Relaxed structures: NiCu2

In NiCu2 at 16 GPa, every Ni atom was replaced by Pd or Pt. Each began in the structure of NiCu2, and the atoms and the lattice relaxed at 16 GPa within its symmetry.

PdCu2 (C2/m), at 16 GPa, relaxed in r2SCAN:
{"group": "C2/m", "cell": {"a": 9.029, "b": 2.673, "c": 6.184, "beta": 109.77}, "sites": [["Cu", "4i", 0.0268, 0.5, 0.7584], ["Cu", "4i", 0.1502, 0, 0.5405], ["Pd", "4i", 0.1696, 0, 0.1195]]}

PdCu2 (C2/m), at 16 GPa, relaxed in PBEsol:
{"group": "C2/m", "cell": {"a": 8.994, "b": 2.657, "c": 6.165, "beta": 109.71}, "sites": [["Cu", "4i", 0.0269, 0.5, 0.7597], ["Cu", "4i", 0.15, 0, 0.5402], ["Pd", "4i", 0.1701, 0, 0.1195]]}

PtCu2 (C2/m), at 16 GPa, relaxed in r2SCAN:
{"group": "C2/m", "cell": {"a": 9.103, "b": 2.684, "c": 6.215, "beta": 109.33}, "sites": [["Cu", "4i", 0.0273, 0.5, 0.7609], ["Cu", "4i", 0.1476, 0, 0.5364], ["Pt", "4i", 0.1728, 0, 0.1241]]}

PtCu2 (C2/m), at 16 GPa, relaxed in PBEsol:
{"group": "C2/m", "cell": {"a": 9.056, "b": 2.673, "c": 6.197, "beta": 109.34}, "sites": [["Cu", "4i", 0.0271, 0.5, 0.7604], ["Cu", "4i", 0.1482, 0, 0.537], ["Pt", "4i", 0.1724, 0, 0.1228]]}
